Orthorhombic Ti2VMoS8 from first principles

This crystal was modelled from Ti2VMoTe8 (Pmm2; itself made from MoTe2 by substitution) by replacing Te by S.

r2SCAN+rVV10: meta-GGA DFT (VASP), gave the structure
rev-vdW-DF2: plane-wave DFT (VASP), relaxed for itself
BEEF-vdW: plane-wave DFT (VASP), at the r2SCAN+rVV10 geometry

Computing times, on virtual CPUs of a shared Intel Xeon server
Method | k-points | One run
r2SCAN+rVV10 (VASP) | 10×3×6 | not given
rev-vdW-DF2 (VASP) | 10×3×6 | not given
BEEF-vdW (VASP) | 10×3×6 | not given
PBEsol+DMFT (w2dynamics) | 10×6×4 | 16 min on 16 CPUs
One run is the wall time to compute the 12-atom cell from scratch, at fixed geometry with those k-points, plus any analysis of its bands, orbitals and charges, which differs between methods. DMFT's k-points and times are for primitive cells, which can have fewer atoms, and one run covers its bands and all the iterations of its loop.

The formation energy's elemental references include the S8 molecule. BEEF-vdW is a GGA with nonlocal correlation for dispersion forces, fitted with surface chemistry in mind. The density of states is a broadened average over interpolated bands, and can be 20% or more from the value at the Fermi level itself.

The crystal is orthorhombic (Pmm2). Its primitive cell in JSON:
{"lattice_angstrom": [[3.2524, 0.0, 0.0], [0.0, 12.117, 0.0], [0.0, 0.0, 5.6449]], "species": ["Ti", "Ti", "V", "Mo", "S", "S", "S", "S", "S", "S", "S", "S"], "fractional": [[0.0, 0.5, 0.8337], [0.5, 0.5, 0.3337], [0.0, 0.0, 0.1695], [0.5, 0.0, 0.6646], [0.5, 0.3749, 0.6668], [0.0, 0.8772, 0.8389], [0.0, 0.1228, 0.8389], [0.5, 0.6251, 0.6668], [0.0, 0.375, 0.167], [0.5, 0.8788, 0.3266], [0.5, 0.1212, 0.3266], [0.0, 0.625, 0.167]]}

Method | Formation energy (eV/atom) | Volume per atom (Å³) | Density of states within 0.4 eV of E_F (states/eV per atom)
r2SCAN+rVV10 | −1.216 | 18.54 | 0.38
rev-vdW-DF2 | −1.158 | 18.12 | 0.49
BEEF-vdW | n/a | n/a | 0.48

It has no band gap in r2SCAN+rVV10, and the states at the Fermi level are mainly V d and Mo d. Dynamical mean-field theory (PBEsol+DMFT in w2dynamics; U = 3.2 eV and J = 0.53 eV on Mo d; U = 3.7 eV and J = 0.57 eV on Ti d; U = 4.9 eV and J = 0.64 eV on V d; a static U of 3 eV on S p) describes the paramagnet at 600 K. Such results depend on U and J, and some true Mott insulators stay metals. The paramagnet is a Fermi liquid. It has a mass enhancement of 1.2 and no large unscreened d moment.